Relaxed structures: HfTe2

In HfTe2, every Hf atom was replaced by Zr or Sn. Each began in the structure of HfTe2, and the atoms and the lattice relaxed within its symmetry.

HfTe2 (P63mc), relaxed in LDA (GPAW):
{"group": "P6_3mc", "cell": {"a": 3.83, "c": 13.285}, "sites": [["Hf", "2b", "1/3", "2/3", 0.4997], ["Te", "2a", 0, 0, 0.1339], ["Te", "2b", "1/3", "2/3", 0.8667]]}

HfTe2 (P63mc), relaxed in vdW-DF3-opt2 (Quantum ESPRESSO):
{"group": "P6_3mc", "cell": {"a": 3.925, "c": 13.65}, "sites": [["Hf", "2b", "1/3", "2/3", 0.4998], ["Te", "2a", 0, 0, 0.1306], ["Te", "2b", "1/3", "2/3", 0.8698]]}

HfTe2 (P63mc), relaxed in optB88-vdW (SIESTA):
{"group": "P6_3mc", "cell": {"a": 3.976, "c": 13.645}, "sites": [["Hf", "2b", "1/3", "2/3", 0.4998], ["Te", "2a", 0, 0, 0.1296], ["Te", "2b", "1/3", "2/3", 0.8708]]}

ZrTe2 (P63mc), relaxed in rev-vdW-DF2 (VASP):
{"group": "P6_3mc", "cell": {"a": 3.929, "c": 13.666}, "sites": [["Te", "2a", 0, 0, 0.1331], ["Te", "2b", "1/3", "2/3", 0.8674], ["Zr", "2b", "1/3", "2/3", 0.4997]]}

SnTe2 (P63mc), relaxed in rev-vdW-DF2 (VASP):
{"group": "P6_3mc", "cell": {"a": 4.239, "c": 12.112}, "sites": [["Sn", "2b", "1/3", "2/3", 0.4983], ["Te", "2a", 0, 0, 0.1492], ["Te", "2b", "1/3", "2/3", 0.8527]]}

SnTe2 (P63mc), relaxed in LDA (GPAW):
{"group": "P6_3mc", "cell": {"a": 4.149, "c": 11.813}, "sites": [["Sn", "2b", "1/3", "2/3", 0.4981], ["Te", "2a", 0, 0, 0.1504], ["Te", "2b", "1/3", "2/3", 0.8517]]}

SnTe2 (P63mc), relaxed in vdW-DF3-opt2 (Quantum ESPRESSO):
{"group": "P6_3mc", "cell": {"a": 4.239, "c": 12.046}, "sites": [["Sn", "2b", "1/3", "2/3", 0.498], ["Te", "2a", 0, 0, 0.1501], ["Te", "2b", "1/3", "2/3", 0.8521]]}

SnTe2 (P63mc), relaxed in optB88-vdW (SIESTA) (doubtful: it relaxed to a cell whose proportions differ from the given one's by over 8%):
{"group": "P6_3mc", "cell": {"a": 4.319, "c": 12.207}, "sites": [["Sn", "2b", "1/3", "2/3", 0.4983], ["Te", "2a", 0, 0, 0.149], ["Te", "2b", "1/3", "2/3", 0.8529]]}
